Relaxed structures: PtFeCo3Ni3

Biaxial strain was applied to PtFeCo3Ni3 in the (001) plane. Positive strain is tensile. The atoms and the rest of the lattice relaxed, so that the only stress is the imposed one.

PtFeCo3Ni3 (P4mm), -0.5% biaxial strain in the (001) plane, spin-polarized, relaxed in PBE (VASP):
{"group": "P4mm", "cell": {"a": 3.576, "c": 7.263}, "sites": [["Co", "1b", 0.5, 0.5, 0.4996], ["Co", "2c", 0, 0.5, 0.2573], ["Fe", "1a", 0, 0, 0.5003], ["Ni", "1b", 0.5, 0.5, 0.0033], ["Ni", "2c", 0, 0.5, 0.7403], ["Pt", "1a", 0, 0, 0.0015]]}

PtFeCo3Ni3 (P4mm), -1% biaxial strain in the (001) plane, spin-polarized, relaxed in PBE (VASP):
{"group": "P4mm", "cell": {"a": 3.558, "c": 7.309}, "sites": [["Co", "1b", 0.5, 0.5, 0.5003], ["Co", "2c", 0, 0.5, 0.2569], ["Fe", "1a", 0, 0, 0.5004], ["Ni", "1b", 0.5, 0.5, 0.0032], ["Ni", "2c", 0, 0.5, 0.7404], ["Pt", "1a", 0, 0, 0.0014]]}

PtFeCo3Ni3 (P4mm), -1.5% biaxial strain in the (001) plane, spin-polarized, relaxed in PBE (VASP):
{"group": "P4mm", "cell": {"a": 3.54, "c": 7.359}, "sites": [["Co", "1b", 0.5, 0.5, 0.5014], ["Co", "2c", 0, 0.5, 0.2561], ["Fe", "1a", 0, 0, 0.5008], ["Ni", "1b", 0.5, 0.5, 0.0031], ["Ni", "2c", 0, 0.5, 0.7407], ["Pt", "1a", 0, 0, 0.0012]]}

PtFeCo3Ni3 (P4mm), -1.5% biaxial strain in the (001) plane, other dimensions held, spin-polarized, relaxed in PBE (VASP):
{"group": "P4mm", "cell": {"a": 3.54, "c": 7.221}, "sites": [["Co", "1b", 0.5, 0.5, 0.4998], ["Co", "2c", 0, 0.5, 0.2577], ["Fe", "1a", 0, 0, 0.5002], ["Ni", "1b", 0.5, 0.5, 0.003], ["Ni", "2c", 0, 0.5, 0.7402], ["Pt", "1a", 0, 0, 0.0013]]}
